Tl2TaCl6 (P-3m1)

This crystal was modelled from Cs2TaBr6 (P-3m1) by replacing Br by Cl, then replacing Cs by Tl.

How was it computed?
Structure relaxed by r2SCAN in the program VASP. Relaxed separately: PBEsol (VASP) and the machine-learned potential PET-OMat-S.

Computing times, on virtual CPUs of a shared Intel Xeon server
Method | k-points | One run
r2SCAN (VASP) | 5×5×5 | 3.1 min on 1 CPU
PBEsol (VASP) | 5×5×5 | 89 s on 1 CPU
PET-OMat-S | n/a | under 1 s on 1 CPU
One run is the wall time to compute the 9-atom cell from scratch, at fixed geometry with those k-points, plus any analysis of its bands, orbitals and charges, which differs between methods.

A machine-learned potential finds that this structure, once disturbed, distorts and gains at least 14 meV per atom. The density of states is a broadened average over interpolated bands, and can be 20% or more from the value at the Fermi level itself.

What does the calculation predict?
Property | r2SCAN | PBEsol | PET-OMat-S
Formation energy (eV/atom) | −1.369 | −1.177 | −1.366
Volume per atom (Å³) | 27.14 | 26.18 | 30.99
Bulk modulus (GPa) | 16 | 13 | n/a
Density of states within 0.4 eV of E_F (states/eV per atom) | 0.74 | 0.69 | n/a

It has no band gap in r2SCAN, and the states at the Fermi level are mainly Ta d. LDA in the program GPAW disagrees on the volume per atom, giving 23.79 Å³. The hybrid HSE06 in the program VASP has no result, as it failed a test of convergence.

What is known of its stability?
At 0 K, PBEsol finds no imaginary vibration at the zone centre, though PET-OMat-S finds it unstable, with imaginary vibration at the zone centre (down to 29i cm⁻¹).

Where are the atoms?
The crystal is trigonal (P-3m1). Its primitive cell in POSCAR format:
Tl2TaCl6
1.0
6.9686 0 0
-3.4843 6.035 0
0 0 5.8085
Cl Tl Ta
6 2 1
Direct
0.3286 0.1643 0.7671
0.6714 0.8357 0.2329
0.8357 0.1643 0.7671
0.1643 0.8357 0.2329
0.8357 0.6714 0.7671
0.1643 0.3286 0.2329
0.6667 0.3333 0.2207
0.3333 0.6667 0.7793
0 0 0